Relaxed structures: TaTi3Zn2Si2

The Si and Zn atoms of TaTi3Zn2Si2 were arranged in different patterns on the sites that they share. All patterns used one cell of 16 atoms with 8 of these sites, and the atoms and the lattice relaxed.

TaTi3Zn2Si2 (C2/m), relaxed in PBEsol (VASP):
{"group": "C2/m", "cell": {"a": 5.52, "b": 11.018, "c": 4.712, "beta": 125.54}, "sites": [["Si", "4g", 0, 0.3726, 0], ["Ta", "2d", 0, 0.5, 0.5], ["Ti", "2c", 0, 0, 0.5], ["Ti", "4h", 0, 0.25, 0.5], ["Zn", "4g", 0, 0.1259, 0]]}
